Trigonal NaZnCl3 from first principles

NaZnCl3 was modelled from NaMnCl3 (R-3) by replacing Mn by Zn.

Our DFT code relaxed the cell in HSE06, with our DFT code's soft PAW datasets, plane waves to 420 eV, Gaussian smearing of 0.02 eV. That geometry also served for PBEsol+U+SOC (VASP; U = 4.5 eV on Mn d, U = 5.3 eV on Ni d, U = 7.5 eV on Zn d). A copy was also relaxed with r2SCAN (our DFT code).

Computing times, on virtual CPUs of a shared AMD EPYC server
Method | k-points | One run
HSE06 (our DFT code) | 5×5×5 | 92 s on 4 CPUs
r2SCAN (our DFT code) | 5×5×5 | 44 s on 1 CPU
PBEsol+U+SOC (VASP) | 5×5×5 | not given
SCAN (VASP) | 5×5×5 | not given
HISS (our DFT code) | 3×3×3 | 44 s on 1 CPU
HSE06+BSE (VASP) | 4×4×4 | not given
One run is the wall time to compute the 10-atom cell from scratch, at fixed geometry with those k-points, plus any analysis of its bands, orbitals and charges, which differs between methods. Semilocal runs correct the energies, forces and stresses of HISS (our DFT code) for a coarse k-mesh, and a single run's time leaves them out. The time of a method with +BSE in its name includes its semilocal bands and screening, but not the run whose gap it borrows.

The crystal is trigonal (R-3). Its primitive cell in JSON:
{"lattice_angstrom": [[-5.3821, 3.6219, 3.2374], [-1.0438, 7.1747, 0.0], [-5.3821, 3.6219, -3.2374]], "species": ["Na", "Na", "Cl", "Cl", "Cl", "Cl", "Cl", "Cl", "Zn", "Zn"], "fractional": [[0.8542, 0.8542, 0.8542], [0.1458, 0.1458, 0.1458], [0.4498, 0.7088, 0.0669], [0.5502, 0.2912, 0.9331], [0.7088, 0.0669, 0.4498], [0.2912, 0.9331, 0.5502], [0.0669, 0.4498, 0.7088], [0.9331, 0.5502, 0.2912], [0.6596, 0.6596, 0.6596], [0.3404, 0.3404, 0.3404]]}

Na has 6 Cl at 2.74 to 2.90 Å; Zn has 6 Cl at 2.45 to 2.52 Å.

Property | Method and value
Band gap (eV) | HSE06 gives 5.57, r2SCAN gives 4.89, PBEsol+U+SOC gives 4.14
Formation energy (eV/atom) | HSE06 gives −1.515, r2SCAN gives −1.628
Volume per atom (Å³) | HSE06 gives 22.55, r2SCAN gives 22.04
Harmonic-mean electron mass (m_e) | r2SCAN gives 0.424, PBEsol+U+SOC gives 0.388

In HSE06 the gap is indirect. Excitons were added by the Bethe-Salpeter equation (HSE06+BSE, in VASP), on r2SCAN bands moved rigidly to the gap of HSE06. In tests, such excitons' binding energies lay 10 to 90% above those of published calculations. The ions are held still. In a polar crystal their screening weakens the real binding, at times severalfold if it is well under 1 eV. The equation's k-mesh and limited bands can put its refractive index 5% off, or 10% near the absorption edge. HSE06's gap is often 1 to 3 eV too narrow in a wide-gap crystal, and about 1 eV in a thin film, which puts the excitons too low by as much, and an index up to 15% too high. In HSE06+BSE, the lowest direct exciton's binding energy is 1.19 eV, the lowest bright exciton's energy is 4.74 eV and the mean refractive index at 589 nm is 1.89. The binding energy counts from the smallest direct gap, and that exciton is dark or weak.

At 0 K, HSE06 finds no imaginary vibration at the zone centre.